Relaxed structures: Cd3Zn2Se4Te

One point defect at a time was put into Cd3Zn2Se4Te: Zn vacancy (next to 4 Se); Zn vacancy (next to 3 Se and 1 Te). The perfect cell has 40 atoms. Its lattice was held, and the atoms relaxed.

Cd3Zn2Se4Te (R3m), relaxed in LDA (CP2K):
{"group": "R3m", "cell": {"a": 4.185, "c": 52.03}, "sites": [["Cd", "3a", 0, 0, 0.1989], ["Cd", "3a", 0, 0, 0.396], ["Cd", "3a", 0, 0, 0.7977], ["Se", "3a", 0, 0, 0.1493], ["Se", "3a", 0, 0, 0.3458], ["Se", "3a", 0, 0, 0.7477], ["Se", "3a", 0, 0, 0.9527], ["Te", "3a", 0, 0, 0.5562], ["Zn", "3a", 0, 0, 0.6063], ["Zn", "3a", 0, 0, 0.9994]]}

A neutral Zn vacancy (next to 4 Se) in Cd3Zn2Se4Te (R3m), 40-atom cell, spin-polarized, relaxed in r2SCAN (our DFT code):
{"group": "R3m", "cell": {"a": 8.5, "c": 52.788}, "sites": [["Cd", "3a", 0, 0, 0.2025], ["Cd", "3a", 0, 0, 0.6051], ["Cd", "3a", 0, 0, 0.8015], ["Cd", "9b", 0.0005, 0.5003, 0.8015], ["Cd", "9b", 0.1668, 0.3336, 0.5367], ["Cd", "9b", 0.1677, 0.3355, 0.9386], ["Se", "3a", 0, 0, 0.0448], ["Se", "3a", 0, 0, 0.252], ["Se", "3a", 0, 0, 0.655], ["Se", "3a", 0, 0, 0.8509], ["Se", "9b", 0.167, 0.3339, 0.5862], ["Se", "9b", 0.167, 0.334, 0.3807], ["Se", "9b", 0.1672, 0.3345, 0.1841], ["Se", "9b", 0.1722, 0.3444, 0.9879], ["Te", "3a", 0, 0, 0.4435], ["Te", "9b", 0.1667, 0.3334, 0.7766], ["Zn", "3a", 0, 0, 0.3921], ["Zn", "9b", 0.0081, 0.504, 0.0001], ["Zn", "9b", 0.1719, 0.3437, 0.725]]}

A neutral Zn vacancy (next to 4 Se) in Cd3Zn2Se4Te (R3m), 40-atom cell, spin-polarized, relaxed in PBEsol (our DFT code) (doubtful):
{"group": "R3m", "cell": {"a": 8.432, "c": 52.382}, "sites": [["Cd", "3a", 0, 0, 0.1987], ["Cd", "3a", 0, 0, 0.3947], ["Cd", "3a", 0, 0, 0.7971], ["Cd", "9b", 0.0006, 0.5003, 0.7966], ["Cd", "9b", 0.002, 0.501, 0.3942], ["Cd", "9b", 0.167, 0.3341, 0.5317], ["Se", "3a", 0, 0, 0.1492], ["Se", "3a", 0, 0, 0.3449], ["Se", "3a", 0, 0, 0.7476], ["Se", "3a", 0, 0, 0.9565], ["Se", "9b", 0.0008, 0.5004, 0.1491], ["Se", "9b", 0.0009, 0.5004, 0.9528], ["Se", "9b", 0.001, 0.5005, 0.747], ["Se", "9b", 0.0034, 0.5017, 0.345], ["Te", "3a", 0, 0, 0.5565], ["Te", "9b", 0.0006, 0.5003, 0.557], ["Zn", "3a", 0, 0, 0.6081], ["Zn", "9b", 0.0119, 0.506, 0.6086], ["Zn", "9b", 0.1722, 0.3443, 0.3337]]}

A neutral Zn vacancy (next to 3 Se and 1 Te) in Cd3Zn2Se4Te (R3m), 40-atom cell, relaxed in r2SCAN (our DFT code):
{"group": "R3m", "cell": {"a": 8.5, "c": 52.788}, "sites": [["Cd", "3a", 0, 0, 0.1042], ["Cd", "3a", 0, 0, 0.3008], ["Cd", "3a", 0, 0, 0.702], ["Cd", "9b", 0.1671, 0.3343, 0.0362], ["Cd", "9b", 0.1673, 0.3347, 0.4382], ["Cd", "9b", 0.177, 0.3539, 0.6344], ["Se", "3a", 0, 0, 0.1539], ["Se", "3a", 0, 0, 0.3504], ["Se", "3a", 0, 0, 0.5481], ["Se", "3a", 0, 0, 0.752], ["Se", "9b", 0.1669, 0.3337, 0.4881], ["Se", "9b", 0.1673, 0.3345, 0.0859], ["Se", "9b", 0.1676, 0.3352, 0.6838], ["Se", "9b", 0.1679, 0.3357, 0.8814], ["Te", "3a", 0, 0, 0.9378], ["Te", "9b", 0.1691, 0.3382, 0.277], ["Zn", "3a", 0, 0, 0.5016], ["Zn", "9b", 0.0137, 0.5069, 0.8913], ["Zn", "9b", 0.1677, 0.3355, 0.8356]]}

A neutral Zn vacancy (next to 3 Se and 1 Te) in Cd3Zn2Se4Te (R3m), 40-atom cell, relaxed in PBEsol (our DFT code):
{"group": "R3m", "cell": {"a": 8.432, "c": 52.382}, "sites": [["Cd", "3a", 0, 0, 0.2987], ["Cd", "3a", 0, 0, 0.6992], ["Cd", "3a", 0, 0, 0.8953], ["Cd", "9b", 0.0003, 0.5002, 0.2971], ["Cd", "9b", 0.0022, 0.5011, 0.8952], ["Cd", "9b", 0.0255, 0.5127, 0.6996], ["Se", "3a", 0, 0, 0.2485], ["Se", "3a", 0, 0, 0.4515], ["Se", "3a", 0, 0, 0.6495], ["Se", "3a", 0, 0, 0.8454], ["Se", "9b", 0.0005, 0.5003, 0.2473], ["Se", "9b", 0.0007, 0.5004, 0.8451], ["Se", "9b", 0.0033, 0.5016, 0.65], ["Se", "9b", 0.1682, 0.3364, 0.7845], ["Te", "3a", 0, 0, 0.0644], ["Te", "9b", 0.0055, 0.5027, 0.0564], ["Zn", "3a", 0, 0, 0.4982], ["Zn", "9b", 0.0011, 0.5006, 0.4974], ["Zn", "9b", 0.1744, 0.3488, 0.4418]]}

A neutral Zn vacancy (next to 3 Se and 1 Te) in Cd3Zn2Se4Te (R3m), 40-atom cell, relaxed in LDA (CP2K):
{"group": "R3m", "cell": {"a": 8.37, "c": 52.03}, "sites": [["Cd", "3a", 0, 0, 0.201], ["Cd", "3a", 0, 0, 0.6049], ["Cd", "3a", 0, 0, 0.8008], ["Cd", "9b", 0.1668, 0.3337, 0.5363], ["Cd", "9b", 0.168, 0.336, 0.9382], ["Cd", "9b", 0.1807, 0.3614, 0.1337], ["Se", "3a", 0, 0, 0.0484], ["Se", "3a", 0, 0, 0.2514], ["Se", "3a", 0, 0, 0.6548], ["Se", "3a", 0, 0, 0.8506], ["Se", "9b", 0.0027, 0.5014, 0.0487], ["Se", "9b", 0.1669, 0.3338, 0.5861], ["Se", "9b", 0.1671, 0.3342, 0.9883], ["Se", "9b", 0.1686, 0.3372, 0.1833], ["Te", "3a", 0, 0, 0.4347], ["Te", "9b", 0.1696, 0.3393, 0.777], ["Zn", "3a", 0, 0, 0.0017], ["Zn", "9b", 0.014, 0.507, 0.3917], ["Zn", "9b", 0.1671, 0.3342, 0.3359]]}
